Relaxed structures: As

One point defect at a time was put into pure As: As vacancy; As interstitial; N interstitial. The perfect cell has 36 atoms. Its lattice was held, and the atoms relaxed.

A neutral As vacancy in As (P-3m1), 36-atom cell, relaxed in r2SCAN+D3(BJ):
{"group": "R3m", "cell": {"a": 10.747, "c": 27.052}, "sites": [["As", "3a", 0, 0, 0.0817], ["As", "3a", 0, 0, 0.2481], ["As", "3a", 0, 0, 0.4148], ["As", "3a", 0, 0, 0.581], ["As", "3a", 0, 0, 0.7465], ["As", "9b", 0.2172, 0.1086, 0.8618], ["As", "9b", 0.2211, 0.1106, 0.0308], ["As", "9b", 0.2217, 0.4434, 0.3634], ["As", "9b", 0.2221, 0.4441, 0.1981], ["As", "9b", 0.2221, 0.4442, 0.8643], ["As", "9b", 0.2222, 0.4444, 0.0312], ["As", "18c", 0.0001, 0.3326, 0.7478], ["As", "18c", 0.0096, 0.3407, 0.5795]]}

A neutral As vacancy in As (P-3m1), 36-atom cell, relaxed in rVV10:
{"group": "R3m", "cell": {"a": 11.046, "c": 26.68}, "sites": [["As", "3a", 0, 0, 0.0822], ["As", "3a", 0, 0, 0.2493], ["As", "3a", 0, 0, 0.4162], ["As", "3a", 0, 0, 0.582], ["As", "3a", 0, 0, 0.7468], ["As", "9b", 0.2168, 0.1084, 0.8607], ["As", "9b", 0.2216, 0.1108, 0.0297], ["As", "9b", 0.2216, 0.4432, 0.3622], ["As", "9b", 0.2219, 0.111, 0.1968], ["As", "9b", 0.2219, 0.4439, 0.1975], ["As", "9b", 0.222, 0.111, 0.3642], ["As", "18c", 0.0002, 0.3321, 0.7487], ["As", "18c", 0.0097, 0.3412, 0.5804]]}

A neutral As vacancy in As (P-3m1), 36-atom cell, relaxed in r2SCAN+D4:
{"group": "R3m", "cell": {"a": 10.757, "c": 27.417}, "sites": [["As", "3a", 0, 0, 0.0799], ["As", "3a", 0, 0, 0.4146], ["As", "3a", 0, 0, 0.5809], ["As", "3a", 0, 0, 0.7477], ["As", "3a", 0, 0, 0.9144], ["As", "9b", 0.219, 0.1095, 0.1951], ["As", "9b", 0.2214, 0.1107, 0.3644], ["As", "9b", 0.2218, 0.4436, 0.6973], ["As", "9b", 0.222, 0.444, 0.1979], ["As", "9b", 0.2221, 0.111, 0.8652], ["As", "9b", 0.2222, 0.4444, 0.3648], ["As", "18c", 0.0001, 0.3328, 0.0808], ["As", "18c", 0.0097, 0.3409, 0.9125]]}

A neutral As interstitial in As (P-3m1), 36-atom cell, relaxed in r2SCAN+D3(BJ):
37
Lattice="0 6.2046 9.0173 -5.3733 3.1023 -9.0173 -5.3733 -3.1023 9.0173" pbc="T T T"
As -3.661 2.149 -3.836
As -5.439 5.278 -3.841
As -7.327 2.197 -3.689
As -7.277 4.037 -1.102
As -5.279 1.008 -0.807
As -3.525 4.11 -0.84
As -1.711 0.975 -0.681
As -9.001 0.894 -0.558
As -5.216 7.158 -0.355
As -7.126 2.144 0.445
As -5.527 4.855 0.398
As -3.531 2.079 0.573
As -3.957 6.857 1.711
As -9.035 1.113 3.817
As -5.425 1.075 3.819
As -7.237 4.225 3.75
As -3.629 4.208 3.785
As -5.489 7.376 3.84
As -1.882 1.092 3.89
As -7.219 2.166 5.131
As -5.439 5.25 5.108
As -3.682 2.169 5.191
As -9.013 5.21 5.178
As -1.832 5.192 5.185
As -5.417 -0.934 5.279
As -3.387 4.117 8.13
As -5.414 1.014 8.214
As -7.041 4.267 8.377
As -3.537 2.018 9.431
As -5.097 5.133 9.563
As -5.374 -0.972 9.695
As -7.255 2.149 9.652
As -1.792 5.114 9.71
As -7.989 5.689 10.219
As -5.424 1.115 12.787
As -7.182 4.202 12.932
As -3.655 4.225 12.92

A neutral As interstitial in As (P-3m1), 36-atom cell, relaxed in rVV10:
37
Lattice="0 6.3773 8.8933 -5.5229 3.1886 -8.8933 -5.5229 -3.1886 8.8933" pbc="T T T"
As -5.602 5.419 -3.78
As -3.741 2.222 -3.696
As -7.554 2.277 -3.659
As -7.504 4.158 -1.081
As -3.623 4.214 -0.87
As -5.421 1.043 -0.812
As -1.759 1.006 -0.679
As -9.244 0.953 -0.598
As -5.391 7.354 -0.439
As -5.673 5.001 0.395
As -7.32 2.208 0.475
As -3.629 2.145 0.598
As -4.093 7.074 1.666
As -5.582 1.104 3.717
As -7.428 4.344 3.668
As -3.727 4.336 3.716
As -9.289 1.126 3.755
As -1.926 1.132 3.757
As -5.621 7.564 3.847
As -7.416 2.224 5.071
As -3.776 2.22 5.102
As -9.253 5.364 5.115
As -5.593 5.352 5.103
As -5.547 -0.955 5.218
As -1.88 5.326 5.162
As -3.498 4.223 8.027
As -5.553 1.037 8.107
As -7.227 4.378 8.21
As -3.643 2.077 9.38
As -7.444 2.198 9.519
As -5.259 5.278 9.463
As -5.512 -1.013 9.604
As -1.831 5.25 9.601
As -8.221 5.853 10.072
As -5.579 1.151 12.591
As -3.763 4.336 12.679
As -7.384 4.314 12.775

A neutral As interstitial in As (P-3m1), 36-atom cell, relaxed in r2SCAN+D4:
37
Lattice="0 6.2104 9.1391 -5.3783 3.1052 -9.1391 -5.3783 -3.1052 9.1391" pbc="T T T"
As -3.664 2.155 -3.901
As -5.439 5.287 -3.9
As -7.328 2.197 -3.753
As -7.279 4.035 -1.122
As -5.281 1.001 -0.819
As -3.526 4.114 -0.842
As -1.71 0.971 -0.684
As -9.01 0.886 -0.553
As -5.218 7.161 -0.331
As -7.13 2.143 0.431
As -5.535 4.851 0.394
As -3.535 2.075 0.566
As -3.964 6.864 1.738
As -7.246 4.232 3.812
As -3.632 4.212 3.848
As -9.041 1.12 3.875
As -5.429 1.08 3.889
As -5.489 7.387 3.893
As -1.885 1.099 3.957
As -7.229 2.174 5.196
As -9.022 5.217 5.242
As -1.835 5.202 5.246
As -5.444 5.262 5.166
As -5.423 -0.932 5.349
As -3.684 2.176 5.261
As -3.39 4.121 8.236
As -5.426 1.013 8.336
As -7.056 4.271 8.506
As -3.534 2.014 9.532
As -5.099 5.136 9.677
As -5.379 -0.974 9.818
As -7.267 2.148 9.781
As -1.805 5.115 9.831
As -7.996 5.69 10.352
As -5.429 1.117 12.972
As -7.187 4.211 13.115
As -3.66 4.235 13.108

A neutral N interstitial in As (P-3m1), 36-atom cell, relaxed in r2SCAN+D3(BJ):
37
Lattice="0 6.2046 9.0173 -5.3733 3.1023 -9.0173 -5.3733 -3.1023 9.0173" pbc="T T T"
As -7.1 2.101 -3.835
As -3.53 2.099 -3.796
As -5.299 5.187 -3.751
As -6.056 6.839 -1.046
As -8.863 1.17 -0.718
As -1.79 0.99 -0.649
As -3.619 4.159 -0.647
As -5.37 1.032 -0.51
As -7.2 4.016 -0.501
As -3.525 2.1 0.737
As -5.418 5.152 0.726
As -7.188 1.991 0.865
As -7.092 4.169 3.828
As -5.303 7.281 3.821
As -8.897 1.064 3.868
As -5.304 1.075 3.865
As -1.721 1.095 3.874
As -3.494 4.168 3.876
As -5.307 -1.002 5.207
As -7.104 2.11 5.208
As -3.521 2.104 5.243
As -5.313 5.213 5.183
As -8.831 5.243 5.284
As -1.739 5.227 5.267
N -9.927 4.594 7.584
As -6.992 4.145 8.301
As -5.402 1.015 8.415
As -3.698 4.16 8.516
As -9.085 5.089 9.129
As -5.348 -1.091 9.703
As -7.198 2.114 9.704
As -1.821 5.139 9.739
As -3.631 2.036 9.808
As -5.443 5.184 9.884
As -3.519 4.184 12.844
As -7.11 4.172 12.885
As -5.275 1.091 12.994

A neutral N interstitial in As (P-3m1), 36-atom cell, relaxed in rVV10:
37
Lattice="0 6.3773 8.8933 -5.5229 3.1886 -8.8933 -5.5229 -3.1886 8.8933" pbc="T T T"
As -7.305 2.152 -3.744
As -3.638 2.151 -3.749
As -5.454 5.318 -3.707
As -6.194 7.049 -1.052
As -1.828 1.029 -0.667
As -9.103 1.213 -0.716
As -3.703 4.276 -0.667
As -5.507 1.069 -0.553
As -7.395 4.146 -0.527
As -3.619 2.16 0.739
As -5.557 5.291 0.736
As -7.362 2.069 0.864
As -5.476 7.467 3.746
As -9.146 1.09 3.766
As -5.462 1.098 3.804
As -1.788 1.106 3.796
As -7.306 4.281 3.781
As -3.617 4.275 3.796
As -5.471 5.352 5.15
As -5.475 -1.039 5.164
As -7.319 2.154 5.164
As -3.625 2.158 5.198
As -1.803 5.372 5.187
As -9.126 5.36 5.287
N -10.173 4.75 7.466
As -7.179 4.26 8.177
As -5.545 1.047 8.288
As -3.786 4.273 8.367
As -9.308 5.251 9.046
As -5.495 -1.112 9.608
As -7.39 2.17 9.608
As -1.874 5.293 9.629
As -3.723 2.099 9.704
As -5.568 5.34 9.758
As -7.311 4.288 12.659
As -3.627 4.287 12.674
As -5.428 1.118 12.777

A neutral N interstitial in As (P-3m1), 36-atom cell, relaxed in r2SCAN+D4:
37
Lattice="0 6.2104 9.1391 -5.3783 3.1052 -9.1391 -5.3783 -3.1052 9.1391" pbc="T T T"
As -7.104 2.103 -3.895
As -3.532 2.101 -3.853
As -5.305 5.192 -3.807
As -6.058 6.849 -1.059
As -8.869 1.176 -0.724
As -1.795 0.989 -0.648
As -3.625 4.159 -0.648
As -5.379 1.031 -0.502
As -7.208 4.021 -0.495
As -3.529 2.101 0.74
As -5.422 5.163 0.721
As -7.199 1.993 0.87
As -8.906 1.067 3.934
As -5.309 1.076 3.923
As -1.719 1.096 3.934
As -7.101 4.174 3.891
As -3.496 4.173 3.935
As -5.305 7.287 3.884
As -5.316 5.216 5.244
As -5.309 -1.001 5.269
As -7.107 2.113 5.27
As -3.523 2.106 5.299
As -1.742 5.231 5.332
As -8.84 5.247 5.351
N -9.938 4.604 7.687
As -6.996 4.148 8.416
As -5.407 1.016 8.538
As -3.703 4.163 8.644
As -9.095 5.095 9.233
As -5.354 -1.095 9.821
As -7.208 2.118 9.821
As -3.637 2.037 9.935
As -1.82 5.141 9.858
As -5.453 5.185 10.01
As -3.521 4.185 13.03
As -7.114 4.175 13.072
As -5.28 1.092 13.182
